Tetragonal Mn5Fe2Co7 from first principles

Mn5Fe2Co7 was built from Mn5Fe2Ni7 (P4/mmm; itself made from NiMn by substitution) by replacing Ni by Co.

Method
PBEsol: plane-wave DFT, gave the structure
PET-OMat-S: machine-learned potential, relaxed for itself
r2SCAN: meta-GGA DFT, relaxed for itself

Computing times, on virtual CPUs of a shared AMD EPYC server
Method | k-points | One run
PBEsol | 11×11×2 | 1.9 min on 1 CPU
r2SCAN | 11×11×2 | 1.7 min on 2 CPUs
HSE06 | 10×10×2 | 76 s on 16 CPUs
PET-OMat-S | n/a | under 1 s on 1 CPU
One run is the wall time to compute the 14-atom cell from scratch, at fixed geometry with those k-points, plus any analysis of its bands, orbitals and charges, which differs between methods.

The formation energy's elemental references include antiferromagnetic fcc Mn. The density of states is a broadened average over interpolated bands, and can be 20% or more from the value at the Fermi level itself. The spins were started parallel, and another order may lie lower.

Structure
data_Mn5Fe2Co7
_symmetry_space_group_name_H-M 'P4/mmm'
_symmetry_Int_Tables_number 123
_cell_length_a 2.81
_cell_length_b 2.81
_cell_length_c 19.673
_cell_angle_alpha 90
_cell_angle_beta 90
_cell_angle_gamma 90
loop_
_atom_site_label
_atom_site_fract_x
_atom_site_fract_y
_atom_site_fract_z
Mn1 0 0 0.2853
Mn2 0 0 0.1427
Mn3 0 0 0
Fe1 0 0 0.4287
Co1 0.5 0.5 0.2139
Co2 0.5 0.5 0.0713
Co3 0.5 0.5 0.3589
Co4 0.5 0.5 0.5

Properties
Property | Method and value
Formation energy (eV/atom) | PBEsol gives 0.009, PET-OMat-S gives −0.063, r2SCAN gives −0.188
Spin moment per atom (μB) | PBEsol gives 2.10, r2SCAN gives 2.16
Volume per atom (Å³) | PBEsol gives 11.10, PET-OMat-S gives 11.61, r2SCAN gives 11.49
Bulk modulus (GPa) | PBEsol gives 220, PET-OMat-S gives 163
Density of states within 0.4 eV of E_F (states/eV per atom) | PBEsol gives 0.82, r2SCAN gives 0.59

It has no band gap in PBEsol, and the states at the Fermi level are mainly Mn d and Co d.

Stability
At 0 K, PBEsol finds no imaginary vibration at the zone centre.